Crystal record: NbMo3 (P-1)

This crystal was modelled from WMo3 (P2/m; itself made from Mo by substitution) by replacing W by Nb, then rearranging the Mo and Nb atoms into a pattern of space group P-1.

How was it computed?
Structure relaxed by PBEsol in the program VASP. Also run on that structure: r2SCAN (Quantum ESPRESSO). Relaxed separately: the machine-learned potential SevenNet-0.

Computing times, on virtual CPUs of a shared server
Method | k-points | One run
PBEsol (VASP) | 8×8×7 | not given
r2SCAN (Quantum ESPRESSO) | 8×8×7 | 8.2 min on 16 CPUs
SevenNet-0 | n/a | under 1 s on 1 CPU
One run is the wall time to compute the 8-atom cell from scratch, at fixed geometry with those k-points, plus any analysis of its bands, orbitals and charges, which differs between methods.

The density of states is a broadened average over interpolated bands, and can be 20% or more from the value at the Fermi level itself.

Where are the atoms?
data_NbMo3
_symmetry_space_group_name_H-M 'P-1'
_symmetry_Int_Tables_number 2
_cell_length_a 5.245
_cell_length_b 5.248
_cell_length_c 5.463
_cell_angle_alpha 99.97
_cell_angle_beta 100.12
_cell_angle_gamma 116.95
loop_
_atom_site_label
_atom_site_fract_x
_atom_site_fract_y
_atom_site_fract_z
Mo1 0.4982 0.7505 0.1241
Mo2 0.0001 0.2476 0.124
Mo3 0.4974 0.2503 0.374
Nb1 0.0003 0.7471 0.3734

What is known of its stability?
At 0 K, SevenNet-0 finds no imaginary vibration in a supercell of 64 atoms. In PBEsol another ordering, of space group C2/m, lies 6 meV/atom lower.

What does the calculation predict?
Method | Formation energy (eV/atom) | Volume per atom (Å³) | Bulk modulus (GPa) | Density of states within 0.4 eV of E_F (states/eV per atom)
PBEsol | −0.083 | 15.80 | n/a | 0.53
SevenNet-0 | −0.134 | 16.48 | 236 | n/a
r2SCAN | n/a | n/a | n/a | 0.47

It has no band gap in PBEsol, and the states at the Fermi level are mainly Mo d.